Relaxed structures: SiC

In SiC, a fraction x of the Si atoms was replaced by Ge. Every composition used one cell of 12 atoms with 6 of these sites, and the atoms and the lattice relaxed.

Si5GeC6 (P31m), relaxed in LDA (GPAW):
{"group": "P31m", "cell": {"a": 5.341, "c": 5.067}, "sites": [["C", "1a", 0, 0, 0.1094], ["C", "2b", "1/3", "2/3", 0.1275], ["C", "3c", 0, 0.6546, 0.6282], ["Ge", "1a", 0, 0, 0.4989], ["Si", "2b", "1/3", "2/3", 0.501], ["Si", "3c", 0, 0.6635, 0.0001]]}

SiGeC2 (Cm), relaxed in PBEsol (Quantum ESPRESSO):
{"group": "Cm", "cell": {"a": 5.45, "b": 9.436, "c": 5.175, "beta": 90.0}, "sites": [["C", "2a", 0.0113, 0, 0.8835], ["C", "2a", 0.3455, 0, 0.3668], ["C", "4b", 0.3273, 0.3274, 0.3839], ["C", "4b", 0.4943, 0.1609, 0.866], ["Ge", "2a", 0.0031, 0, 0.5015], ["Ge", "4b", 0.3316, 0.3318, 0.0005], ["Si", "2a", 0.3366, 0, 0.9986], ["Si", "4b", 0.4986, 0.1651, 0.4995]]}

SiGeC2 (Cm), relaxed in LDA (GPAW):
{"group": "Cm", "cell": {"a": 5.423, "b": 9.389, "c": 5.149, "beta": 90.0}, "sites": [["C", "2a", 0.0117, 0, 0.8835], ["C", "2a", 0.3457, 0, 0.3667], ["C", "4b", 0.3272, 0.3272, 0.3841], ["C", "4b", 0.4941, 0.1608, 0.8657], ["Ge", "2a", 0.0031, 0, 0.5014], ["Ge", "4b", 0.3316, 0.3317, 0.0005], ["Si", "2a", 0.3366, 0, 0.9987], ["Si", "4b", 0.4986, 0.1651, 0.4995]]}

SiGe5C6 (P31m), relaxed in PBEsol (Quantum ESPRESSO):
{"group": "P31m", "cell": {"a": 5.532, "c": 5.257}, "sites": [["C", "1a", 0, 0, 0.6396], ["C", "2b", "1/3", "2/3", 0.6227], ["C", "3c", 0, 0.3217, 0.122], ["Ge", "2b", "1/3", "2/3", 0.9992], ["Ge", "3c", 0, 0.3302, 0.5], ["Si", "1a", 0, 0, 0.0008]]}

SiGe5C6 (P31m), relaxed in LDA (GPAW):
{"group": "P31m", "cell": {"a": 5.505, "c": 5.231}, "sites": [["C", "1a", 0, 0, 0.3601], ["C", "2b", "1/3", "2/3", 0.3773], ["C", "3c", 0, 0.3215, 0.8781], ["Ge", "2b", "1/3", "2/3", 0.0008], ["Ge", "3c", 0, 0.3301, 0.5001], ["Si", "1a", 0, 0, 0.9993]]}
